Magnetic moments of Ca2CrNiO5 (Ima2)

The starting structure is that of Ca2NiAlO5 (Ima2), with Al replaced by Cr.

Method
VASP relaxed the atoms and the lattice in PBE+U, with PBE PAW potentials (O, Ca_pv, Cr_pv, Ni_pv), a 520 eV cutoff, Gaussian smearing of 0.05 eV, U = 3.7 eV on Cr d, U = 6.2 eV on Ni d and 4×4×4 k-points along the computed cell's own vectors. r2SCAN was run once at that geometry, with no U, from the same starting spins. Its potential for Cr has the 3p shell in the core. The spins are collinear and spin–orbit coupling is left out, so no moment has an orbital part. An atom's moment is the part within a sphere round it, so the atoms' moments needn't add up to the cell's. In a test, such moments on V to Ni lay typically 0.2 to 0.4 μB from measured ordered moments. In a test, a search of spin orders like the one below ended with antiparallel spins for three in four known antiferromagnets, and with parallel ones for seven in eight ferromagnets.

Computing times, on virtual CPUs of a shared server
Method | k-points | Work | Runs | Total CPU time
PBE+U (VASP) | 4×4×4 | 1 cell of 18 atoms, relaxed | 10 | 8.9 h
r2SCAN (VASP) | 4×4×4 | 1 cell of 18 atoms, fixed geometry | 1 | 56 min
A total includes any relaxation, mostly from another method's geometry, and further runs for band edges, spin states, other properties or references, whose cells and meshes can differ.

In a metal, r2SCAN tends to overstate moments. The PBE+U formation energy is against the pure elements, each relaxed by the same method but with no U on Cr or Ni. It includes the fitted corrections of Wang et al. (2021) that the Materials Project uses: −0.687 eV for each O, −1.999 eV for each Cr and −2.541 eV for each Ni. In a test on known compounds, such values lay typically 0.05 eV per atom from measured enthalpies, and over 0.18 in one case of ten. It doesn't show whether the crystal is stable against other compounds.

Results
Property | Method and value
Net spin moment of the 18-atom cell | PBE+U gives 8.00 μB, r2SCAN gives 8.00 μB
Formation energy | PBE+U gives −2.381 eV/atom
Volume | PBE+U gives 12.78 Å³ per atom

In PBE+U the state given has parallel spins, and no gap or one of under 0.1 eV. Its spins started with sizes of 4 μB on Cr and 1 μB on Ni. The crystal was first relaxed from a start with parallel spins, and two other patterns of signs were then tried at that geometry. The first state is the one given. The nearest other had antiparallel spins that don't cancel, with a net moment of 0.63 μB for this cell, and lay 21 meV per atom of Cr or Ni above it. An order that wasn't tried may lie lower. The relaxation kept the symmetry of the atoms and their starting spins. Any distortions of under 0.02 Å were then averaged out.

Structure
The crystal is orthorhombic, Ima2 (No. 46), with a = 14.982 Å, b = 5.654 Å, c = 5.433 Å. These and the sites are of the conventional cell, and the computed one has 18 atoms.

Element | Site | Position | Spin moment in PBE+U (μB) | Spin moment in r2SCAN (μB)
O | 4b | 1/4, 0.6330, 0.1129 | −0.06 | −0.02
O | 8c | 0.1500, 0.0772, 0.0405 | −0.03 | 0.03
O | 8c | 0.0141, 0.7465, 0.2496 | 0.00 | 0.04
Ca | 8c | 0.0995, 0.0255, 0.4910 | 0.01 | 0.01
Cr | 4b | 1/4, 0.5666, 0.4592 | 2.30 | 2.21
Ni | 4a | 0, 0, 0.0024 | 1.73 | 1.55